Relaxed structures: RhPd8

One point defect at a time was put into RhPd8: Rh-on-Pd antisite (next to 10 Pd and 2 Rh); Pd vacancy (next to 11 Pd and 1 Rh); H interstitial. The perfect cell has 27 atoms. Its lattice was held, and the atoms relaxed.

A neutral Rh-on-Pd antisite (next to 10 Pd and 2 Rh) in RhPd8 (I4/mmm), 27-atom cell, relaxed in r2SCAN:
{"group": "Fmm2", "cell": {"a": 11.685, "b": 11.689, "c": 11.689}, "sites": [["Pd", "4a", 0, 0, 0.6653], ["Pd", "8c", 0, 0.1643, 0.1669], ["Pd", "8c", 0, 0.1656, 0.8339], ["Pd", "8c", 0, 0.1667, 0.4999], ["Pd", "8d", 0.1664, 0, 0.166], ["Pd", "8d", 0.1666, 0, 0.8343], ["Pd", "16e", 0.166, 0.1655, 0.3339], ["Pd", "16e", 0.1666, 0.1658, 0.6657], ["Pd", "16e", 0.1669, 0.1648, 0], ["Rh", "4a", 0, 0, 0.3388], ["Rh", "4a", 0, 0, 0.9995], ["Rh", "8d", 0.1641, 0, 0.4979]]}

A neutral Rh-on-Pd antisite (next to 10 Pd and 2 Rh) in RhPd8 (I4/mmm), 27-atom cell, relaxed in PBEsol:
{"group": "Fmm2", "cell": {"a": 11.585, "b": 11.6, "c": 11.6}, "sites": [["Pd", "4a", 0, 0, 0.6654], ["Pd", "8c", 0, 0.1647, 0.1668], ["Pd", "8c", 0, 0.1658, 0.8339], ["Pd", "8c", 0, 0.1663, 0.4998], ["Pd", "8d", 0.1664, 0, 0.166], ["Pd", "8d", 0.1665, 0, 0.8343], ["Pd", "16e", 0.1661, 0.1656, 0.3338], ["Pd", "16e", 0.1666, 0.1659, 0.6659], ["Pd", "16e", 0.1668, 0.165, 0], ["Rh", "4a", 0, 0, 0.3375], ["Rh", "4a", 0, 0, 0.9996], ["Rh", "8d", 0.1647, 0, 0.4983]]}

A neutral Pd vacancy (next to 11 Pd and 1 Rh) in RhPd8 (I4/mmm), 27-atom cell, relaxed in r2SCAN:
{"group": "Imm2", "cell": {"a": 8.265, "b": 11.685, "c": 8.265}, "sites": [["Pd", "2a", 0, 0, 0.6633], ["Pd", "4c", 0.1654, 0.5, 0.165], ["Pd", "4c", 0.1681, 0.5, 0.4995], ["Pd", "4c", 0.1696, 0.5, 0.8352], ["Pd", "4d", 0, 0.3322, 0.331], ["Pd", "4d", 0, 0.3334, 0.6682], ["Pd", "8e", 0.1621, 0.1616, 0.1682], ["Pd", "8e", 0.1656, 0.1671, 0.8345], ["Pd", "8e", 0.1659, 0.1642, 0.4979], ["Rh", "2a", 0, 0, 0.0028], ["Rh", "4d", 0, 0.3329, 0.0008]]}

A neutral Pd vacancy (next to 11 Pd and 1 Rh) in RhPd8 (I4/mmm), 27-atom cell, relaxed in PBEsol:
{"group": "Imm2", "cell": {"a": 8.203, "b": 11.585, "c": 8.203}, "sites": [["Pd", "2a", 0, 0, 0.664], ["Pd", "4c", 0.1657, 0.5, 0.165], ["Pd", "4c", 0.1682, 0.5, 0.4997], ["Pd", "4c", 0.1695, 0.5, 0.8351], ["Pd", "4d", 0, 0.3322, 0.3313], ["Pd", "4d", 0, 0.3335, 0.668], ["Pd", "8e", 0.1623, 0.1621, 0.1682], ["Pd", "8e", 0.1657, 0.1672, 0.8343], ["Pd", "8e", 0.1658, 0.1643, 0.498], ["Rh", "2a", 0, 0, 0.0023], ["Rh", "4d", 0, 0.3329, 0.0006]]}

A neutral H interstitial in RhPd8 (I4/mmm), 27-atom cell, relaxed in r2SCAN:
{"group": "Imm2", "cell": {"a": 8.265, "b": 11.685, "c": 8.265}, "sites": [["H", "2b", 0, 0.5, 0.6564], ["Pd", "2a", 0, 0, 0.3322], ["Pd", "2a", 0, 0, 0.6686], ["Pd", "4c", 0.1654, 0.5, 0.1656], ["Pd", "4c", 0.1668, 0.5, 0.8368], ["Pd", "4c", 0.17, 0.5, 0.4983], ["Pd", "4d", 0, 0.3317, 0.6689], ["Pd", "4d", 0, 0.3329, 0.3312], ["Pd", "8e", 0.1649, 0.1668, 0.1657], ["Pd", "8e", 0.1653, 0.1667, 0.8348], ["Pd", "8e", 0.1683, 0.1667, 0.5004], ["Rh", "2a", 0, 0, 0.0003], ["Rh", "4d", 0, 0.3327, 0.0016]]}

A neutral H interstitial in RhPd8 (I4/mmm), 27-atom cell, relaxed in PBEsol:
{"group": "Imm2", "cell": {"a": 8.203, "b": 11.585, "c": 8.203}, "sites": [["H", "2b", 0, 0.5, 0.6604], ["Pd", "2a", 0, 0, 0.3322], ["Pd", "2a", 0, 0, 0.6683], ["Pd", "4c", 0.1654, 0.5, 0.1656], ["Pd", "4c", 0.1671, 0.5, 0.8366], ["Pd", "4c", 0.17, 0.5, 0.4979], ["Pd", "4d", 0, 0.3314, 0.6684], ["Pd", "4d", 0, 0.3329, 0.3313], ["Pd", "8e", 0.1649, 0.1668, 0.1657], ["Pd", "8e", 0.1655, 0.1668, 0.8347], ["Pd", "8e", 0.1682, 0.1667, 0.5002], ["Rh", "2a", 0, 0, 0.0003], ["Rh", "4d", 0, 0.3327, 0.0014]]}
